Relaxed structures: Mg3Ga2SnO8

One point defect at a time was put into Mg3Ga2SnO8: O vacancy (site 2 of 8); Ga vacancy (site 2 of 2); Sn interstitial. The perfect cell has 28 atoms. Its lattice was held, and the atoms relaxed.

Mg3Ga2SnO8 (Cm), relaxed in HSE06:
{"group": "Cm", "cell": {"a": 16.957, "b": 3.27, "c": 5.657, "beta": 96.57}, "sites": [["Ga", "2a", 0.3179, 0.5, 0.6073], ["Ga", "2a", 0.3224, 0, 0.1085], ["Mg", "2a", 0.1695, 0.5, 0.8899], ["Mg", "2a", 0.1762, 0, 0.3908], ["Mg", "2a", 0.4943, 0.5, 0.9969], ["O", "2a", 0.0523, 0.5, 0.8382], ["O", "2a", 0.0577, 0, 0.3642], ["O", "2a", 0.2023, 0.5, 0.5702], ["O", "2a", 0.2041, 0, 0.0643], ["O", "2a", 0.3138, 0, 0.4403], ["O", "2a", 0.321, 0.5, 0.9399], ["O", "2a", 0.4339, 0.5, 0.6287], ["O", "2a", 0.4374, 0, 0.1618], ["Sn", "2a", 0.4972, 0, 0.499]]}

Mg3Ga2SnO8 (Cm), relaxed in PBEsol:
{"group": "Cm", "cell": {"a": 16.947, "b": 3.287, "c": 5.678, "beta": 96.65}, "sites": [["Ga", "2a", 0.3179, 0.5, 0.6074], ["Ga", "2a", 0.3223, 0, 0.1087], ["Mg", "2a", 0.1702, 0.5, 0.89], ["Mg", "2a", 0.1766, 0, 0.3908], ["Mg", "2a", 0.4942, 0.5, 0.997], ["O", "2a", 0.0525, 0.5, 0.84], ["O", "2a", 0.0578, 0, 0.3618], ["O", "2a", 0.202, 0.5, 0.5695], ["O", "2a", 0.2041, 0, 0.0641], ["O", "2a", 0.3134, 0, 0.4406], ["O", "2a", 0.3204, 0.5, 0.9399], ["O", "2a", 0.4339, 0.5, 0.6309], ["O", "2a", 0.4374, 0, 0.1599], ["Sn", "2a", 0.4973, 0, 0.4992]]}

Mg3Ga2SnO8 (Cm), relaxed in r2SCAN+D3(BJ)-ATM:
{"group": "Cm", "cell": {"a": 16.907, "b": 3.269, "c": 5.646, "beta": 96.59}, "sites": [["Ga", "2a", 0.1777, 0.5, 0.8916], ["Ga", "2a", 0.1822, 0, 0.3926], ["Mg", "2a", 0.0054, 0, 0.0029], ["Mg", "2a", 0.3236, 0.5, 0.6093], ["Mg", "2a", 0.3301, 0, 0.1097], ["O", "2a", 0.0628, 0.5, 0.8398], ["O", "2a", 0.0661, 0, 0.3697], ["O", "2a", 0.1796, 0, 0.0601], ["O", "2a", 0.1864, 0.5, 0.5594], ["O", "2a", 0.296, 0.5, 0.9358], ["O", "2a", 0.2981, 0, 0.4304], ["O", "2a", 0.4421, 0.5, 0.6378], ["O", "2a", 0.4473, 0, 0.1601], ["Sn", "2a", 0.0026, 0.5, 0.5009]]}

A neutral O vacancy (site 2 of 8) in Mg3Ga2SnO8 (Cm), 28-atom cell, relaxed in HSE06:
27
Lattice="-0.635 -3.2702 5.6216 0.635 -3.2702 -5.6216 8.4783 1.6351 -0.0183" pbc="T T T"
Ga 3.607 -3.248 -3.37
O 5.478 -3.261 -3.184
Sn 0.475 -1.775 -2.871
Sn 0.392 -4.871 -2.814
O 3.413 -1.644 -2.466
Mg 5.738 -1.603 -2.155
O 7.675 -1.664 -1.96
O 1.17 -4.921 -0.893
O 1.173 -1.629 -0.872
Ga 3.06 -4.905 -0.602
Ga 3.042 -1.623 -0.571
O 5.036 -4.935 -0.397
O 5.003 -1.59 -0.332
Mg 0.068 -3.278 0.011
O 3.054 -3.28 0.337
O 2.883 0.022 0.42
Mg 5.489 -3.272 0.608
Mg 5.583 0.019 0.621
O 7.46 -3.315 0.821
O 7.52 0.059 0.861
O 0.899 -3.259 2.036
Ga 2.809 -3.256 2.197
O 4.735 -3.26 2.428
O 2.721 -1.584 3.121
Mg 5.19 -1.652 3.419
O 7.161 -1.672 3.473
Mg -0.615 -3.277 5.465

A neutral O vacancy (site 2 of 8) in Mg3Ga2SnO8 (Cm), 28-atom cell, relaxed in PBEsol:
27
Lattice="-0.6398 -3.2874 5.6423 0.6398 -3.2874 -5.6423 8.4732 1.6437 -0.0262" pbc="T T T"
Ga 3.596 -3.275 -3.385
O 5.478 -3.282 -3.2
Sn 0.449 -1.753 -2.874
Sn 0.422 -4.876 -2.838
O 3.415 -1.661 -2.48
Mg 5.727 -1.617 -2.168
O 7.672 -1.656 -1.971
O 1.168 -4.937 -0.878
O 1.174 -1.645 -0.878
Ga 3.058 -4.936 -0.6
Ga 3.046 -1.634 -0.575
O 5.03 -4.97 -0.397
O 5.003 -1.594 -0.334
Mg 0.073 -3.294 0.006
O 3.078 -3.298 0.337
O 2.847 0.015 0.421
Mg 5.468 -3.293 0.605
Mg 5.583 0.016 0.623
O 7.455 -3.341 0.808
O 7.527 0.062 0.831
O 0.901 -3.29 2.023
Ga 2.809 -3.282 2.202
O 4.737 -3.28 2.439
O 2.717 -1.604 3.134
Mg 5.174 -1.66 3.431
O 7.154 -1.664 3.479
Mg -0.605 -3.289 5.487

A neutral O vacancy (site 2 of 8) in Mg3Ga2SnO8 (Cm), 28-atom cell, relaxed in r2SCAN:
27
Lattice="-0.636 -3.275 5.6226 0.636 -3.275 -5.6226 8.4743 1.6375 -0.0204" pbc="T T T"
Ga 3.598 -3.263 -3.369
O 5.474 -3.27 -3.185
Sn 0.45 -1.752 -2.864
Sn 0.42 -4.851 -2.829
O 3.415 -1.654 -2.469
Mg 5.73 -1.61 -2.158
O 7.668 -1.648 -1.958
O 1.17 -4.923 -0.878
O 1.176 -1.632 -0.876
Ga 3.058 -4.918 -0.597
Ga 3.046 -1.627 -0.572
O 5.033 -4.948 -0.393
O 5.004 -1.593 -0.333
Mg 0.067 -3.281 0.009
O 3.066 -3.285 0.337
O 2.874 0.015 0.421
Mg 5.475 -3.28 0.606
Mg 5.58 0.015 0.622
O 7.451 -3.324 0.818
O 7.517 0.057 0.838
O 0.903 -3.277 2.024
Ga 2.811 -3.269 2.197
O 4.737 -3.268 2.431
O 2.725 -1.599 3.126
Mg 5.182 -1.655 3.422
O 7.155 -1.658 3.471
Mg -0.616 -3.277 5.464

A neutral O vacancy (site 2 of 8) in Mg3Ga2SnO8 (Cm), 28-atom cell, relaxed in r2SCAN+D3(BJ)-ATM:
27
Lattice="-0.6345 -3.2689 5.6102 0.6345 -3.2689 -5.6102 8.4537 1.6345 -0.0203" pbc="T T T"
Ga 3.579 -3.257 -3.36
O 5.456 -3.264 -3.177
Sn 0.449 -1.748 -2.858
Sn 0.423 -4.84 -2.824
O 3.406 -1.649 -2.461
Mg 5.716 -1.608 -2.153
O 7.649 -1.644 -1.956
O 1.166 -4.913 -0.874
O 1.172 -1.63 -0.873
Ga 3.052 -4.91 -0.595
Ga 3.039 -1.624 -0.57
O 5.023 -4.94 -0.392
O 4.995 -1.59 -0.331
Mg 0.066 -3.275 0.008
O 3.061 -3.279 0.335
O 2.866 0.015 0.419
Mg 5.463 -3.274 0.604
Mg 5.565 0.015 0.623
O 7.434 -3.319 0.815
O 7.498 0.057 0.835
O 0.901 -3.271 2.017
Ga 2.806 -3.264 2.192
O 4.73 -3.262 2.426
O 2.718 -1.599 3.121
Mg 5.169 -1.651 3.414
O 7.138 -1.653 3.462
Mg -0.614 -3.27 5.453

A neutral Ga vacancy (site 2 of 2) in Mg3Ga2SnO8 (Cm), 28-atom cell, spin-polarized, relaxed in HSE06:
27
Lattice="-0.635 -3.2702 5.6216 0.635 -3.2702 -5.6216 8.4783 1.6351 -0.0183" pbc="T T T"
O 1.48 -3.269 -3.552
Ga 3.482 -3.245 -3.416
O 5.478 -3.296 -3.164
O 3.488 -1.653 -2.47
Mg 5.641 -1.621 -2.285
O 7.707 -1.61 -2.085
O 1.124 -4.893 -0.915
O 1.002 -1.652 -0.844
Ga 3.038 -5.013 -0.636
O 5.068 -4.815 -0.384
O 5.465 -1.581 -0.348
Mg 0.088 -6.498 0.039
Mg 0.001 -3.323 0.019
O 3.078 -3.356 0.356
O 3.146 0.022 0.388
Mg 5.565 -3.274 0.624
Mg 5.376 0.099 0.633
O 7.484 -3.279 0.864
O 7.438 0.009 0.859
O 0.854 -3.279 2.037
Ga 2.804 -3.322 2.272
O 4.783 -3.235 2.364
Sn -0.266 -4.914 2.773
Sn -0.301 -1.63 2.791
O 2.772 -1.652 3.136
Mg 5.109 -1.637 3.416
O 7.119 -1.663 3.549

A neutral Ga vacancy (site 2 of 2) in Mg3Ga2SnO8 (Cm), 28-atom cell, spin-polarized, relaxed in PBEsol:
27
Lattice="-0.6398 -3.2874 5.6423 0.6398 -3.2874 -5.6423 8.4732 1.6437 -0.0262" pbc="T T T"
O 1.496 -3.287 -3.602
Ga 3.449 -3.259 -3.429
O 5.438 -3.289 -3.212
O 3.459 -1.647 -2.474
Mg 5.667 -1.645 -2.229
O 7.709 -1.658 -2.117
O 1.127 -4.928 -0.902
O 1.009 -1.655 -0.89
Ga 3.043 -4.924 -0.616
O 5.093 -4.923 -0.39
O 5.501 -1.641 -0.318
Mg 0.077 -6.55 0.007
Mg 0.023 -3.319 0.004
O 3.131 -3.328 0.371
O 3.132 0.054 0.367
Mg 5.453 -3.313 0.625
Mg 5.45 0.035 0.613
O 7.447 -3.311 0.869
O 7.459 0.019 0.857
O 0.846 -3.293 2.042
Ga 2.799 -3.317 2.22
O 4.786 -3.286 2.437
Sn -0.285 -4.935 2.8
Sn -0.274 -1.646 2.811
O 2.78 -1.641 3.147
Mg 5.068 -1.643 3.412
O 7.074 -1.636 3.55

A neutral Ga vacancy (site 2 of 2) in Mg3Ga2SnO8 (Cm), 28-atom cell, spin-polarized, relaxed in r2SCAN:
27
Lattice="-0.636 -3.275 5.6226 0.636 -3.275 -5.6226 8.4743 1.6375 -0.0204" pbc="T T T"
Mg 0.725 -3.244 -5.598
O 1.488 -3.285 -3.569
Ga 3.473 -3.256 -3.42
O 5.463 -3.289 -3.162
Sn 0.379 -1.647 -2.838
O 3.461 -1.654 -2.469
Mg 5.649 -1.625 -2.257
O 7.702 -1.624 -2.089
O 1.124 -4.905 -0.912
O 1.013 -1.653 -0.855
Ga 3.029 -5.002 -0.634
O 5.076 -4.828 -0.375
O 5.465 -1.581 -0.335
Mg 0.01 -3.319 0.01
O 3.109 -3.36 0.351
O 3.143 0.019 0.377
Mg 5.542 -3.265 0.627
Mg 5.374 0.087 0.633
O 7.426 0.011 0.849
O 7.478 -3.287 0.867
O 0.858 -3.275 2.027
Ga 2.805 -3.322 2.25
O 4.782 -3.251 2.385
Sn -0.3 -1.636 2.791
O 2.784 -1.654 3.137
Mg 5.091 -1.636 3.415
O 7.099 -1.657 3.546

A neutral Ga vacancy (site 2 of 2) in Mg3Ga2SnO8 (Cm), 28-atom cell, spin-polarized, relaxed in r2SCAN+D3(BJ)-ATM:
27
Lattice="-0.6345 -3.2689 5.6102 0.6345 -3.2689 -5.6102 8.4537 1.6345 -0.0203" pbc="T T T"
Mg 0.722 -3.238 -5.588
O 1.484 -3.278 -3.564
Ga 3.464 -3.251 -3.414
O 5.451 -3.282 -3.153
Sn 0.378 -1.643 -2.832
O 3.448 -1.651 -2.461
Mg 5.635 -1.622 -2.248
O 7.684 -1.62 -2.081
O 1.121 -4.895 -0.908
O 1.019 -1.649 -0.852
Ga 3.023 -4.994 -0.631
O 5.064 -4.819 -0.374
O 5.451 -1.577 -0.331
Mg 0.01 -3.313 0.009
O 3.106 -3.349 0.347
O 3.136 0.012 0.372
Mg 5.525 -3.259 0.626
Mg 5.362 0.088 0.632
O 7.407 0.011 0.844
O 7.457 -3.281 0.864
O 0.855 -3.268 2.019
Ga 2.798 -3.315 2.243
O 4.771 -3.247 2.382
Sn -0.3 -1.633 2.785
O 2.775 -1.651 3.129
Mg 5.079 -1.634 3.408
O 7.082 -1.654 3.541

A neutral Sn interstitial in Mg3Ga2SnO8 (Cm), 28-atom cell, relaxed in HSE06:
29
Lattice="-0.635 -3.2702 5.6216 0.635 -3.2702 -5.6216 8.4783 1.6351 -0.0183" pbc="T T T"
O 7.426 -2.263 -4.675
O 1.517 -3.279 -3.601
Ga 3.403 -3.379 -3.394
O 5.372 -3.46 -3.174
Sn 8.669 -3.218 -2.902
Sn 0.432 -1.601 -2.782
O 3.698 -1.793 -2.386
Mg 5.756 -1.787 -2.326
O 7.69 -1.535 -2.132
O 1.364 -1.749 -0.956
O 1.25 -5.017 -0.855
Ga 3.078 -4.969 -0.768
O 4.904 -4.836 -0.576
Ga 3.175 -1.661 -0.626
O 5.398 -1.524 -0.342
Sn 7.367 -0.695 -0.143
Mg 0.032 -6.28 0.099
Mg 1.051 -3.455 0.212
O 3.065 -3.274 0.293
O 3.123 -0.056 0.339
Mg 5.755 -3.517 0.598
Mg 5.055 0.209 0.645
O 7.584 -3.067 0.941
O 1.199 -3.67 2.098
Ga 3 -3.416 2.21
O 4.85 -3.393 2.314
O 2.72 -1.769 3.009
Mg 5.184 -1.788 3.355
O 6.945 -2.244 4.044

A neutral Sn interstitial in Mg3Ga2SnO8 (Cm), 28-atom cell, relaxed in PBEsol:
29
Lattice="-0.6398 -3.2874 5.6423 0.6398 -3.2874 -5.6423 8.4732 1.6437 -0.0262" pbc="T T T"
O 7.446 -2.209 -4.726
O 1.536 -3.296 -3.612
Ga 3.419 -3.391 -3.413
O 5.392 -3.451 -3.196
Sn 0.445 -1.643 -2.786
O 3.662 -1.803 -2.385
Mg 5.739 -1.793 -2.309
O 7.687 -1.555 -2.139
O 1.251 -5.06 -0.915
O 1.315 -1.746 -0.88
Ga 3.083 -4.991 -0.797
O 4.911 -4.841 -0.588
Ga 3.17 -1.686 -0.593
O 5.324 -1.568 -0.32
Sn 7.35 -0.67 -0.157
Mg 0.091 -6.358 0.075
Mg 0.994 -3.557 0.248
O 3.012 -3.329 0.301
O 3.106 -0.037 0.332
Mg 5.799 -3.531 0.589
Mg 5.053 0.235 0.638
O 7.662 -3.06 0.892
O 1.16 -3.608 2.175
Ga 2.995 -3.45 2.216
O 4.859 -3.431 2.308
Sn 8.02 0.007 2.714
O 2.781 -1.778 2.997
Mg 5.151 -1.796 3.337
O 6.946 -2.215 4.002

A neutral Sn interstitial in Mg3Ga2SnO8 (Cm), 28-atom cell, relaxed in r2SCAN:
29
Lattice="-0.636 -3.275 5.6226 0.636 -3.275 -5.6226 8.4743 1.6375 -0.0204" pbc="T T T"
O 7.421 -2.236 -4.678
O 1.52 -3.285 -3.599
Ga 3.406 -3.382 -3.397
O 5.377 -3.459 -3.181
Sn 8.662 -3.234 -2.904
Sn 0.433 -1.611 -2.779
O 3.69 -1.8 -2.382
Mg 5.751 -1.793 -2.318
O 7.686 -1.541 -2.124
O 1.25 -5.026 -0.875
O 1.355 -1.738 -0.93
Ga 3.078 -4.972 -0.782
O 4.904 -4.838 -0.587
Ga 3.178 -1.665 -0.613
O 5.372 -1.538 -0.331
Sn 7.356 -0.689 -0.134
Mg 0.052 -6.306 0.09
Mg 1.036 -3.48 0.221
O 3.052 -3.289 0.294
O 3.114 -0.043 0.336
Mg 5.768 -3.526 0.591
Mg 5.049 0.222 0.64
O 7.606 -3.064 0.918
O 1.194 -3.66 2.117
Ga 3.002 -3.431 2.209
O 4.855 -3.407 2.31
O 2.733 -1.774 2.994
Mg 5.174 -1.791 3.341
O 6.936 -2.24 4.037

A neutral Sn interstitial in Mg3Ga2SnO8 (Cm), 28-atom cell, relaxed in r2SCAN+D3(BJ)-ATM:
29
Lattice="-0.6345 -3.2689 5.6102 0.6345 -3.2689 -5.6102 8.4537 1.6345 -0.0203" pbc="T T T"
O 7.4 -2.227 -4.661
O 1.512 -3.28 -3.592
Ga 3.396 -3.374 -3.391
O 5.365 -3.455 -3.175
Sn 8.639 -3.236 -2.896
Sn 0.429 -1.61 -2.772
O 3.682 -1.796 -2.378
Mg 5.741 -1.791 -2.313
O 7.67 -1.544 -2.108
O 1.243 -5.017 -0.875
O 1.355 -1.736 -0.925
Ga 3.07 -4.964 -0.784
O 4.895 -4.829 -0.593
Ga 3.179 -1.661 -0.609
O 5.351 -1.538 -0.328
Sn 7.338 -0.69 -0.123
Mg 0.049 -6.293 0.092
Mg 1.04 -3.469 0.216
O 3.052 -3.287 0.292
O 3.104 -0.039 0.335
Mg 5.746 -3.513 0.583
Mg 5.035 0.227 0.638
O 7.582 -3.053 0.914
O 1.189 -3.656 2.109
Ga 2.996 -3.426 2.204
O 4.848 -3.401 2.306
O 2.721 -1.772 2.982
Mg 5.169 -1.788 3.33
O 6.921 -2.236 4.033
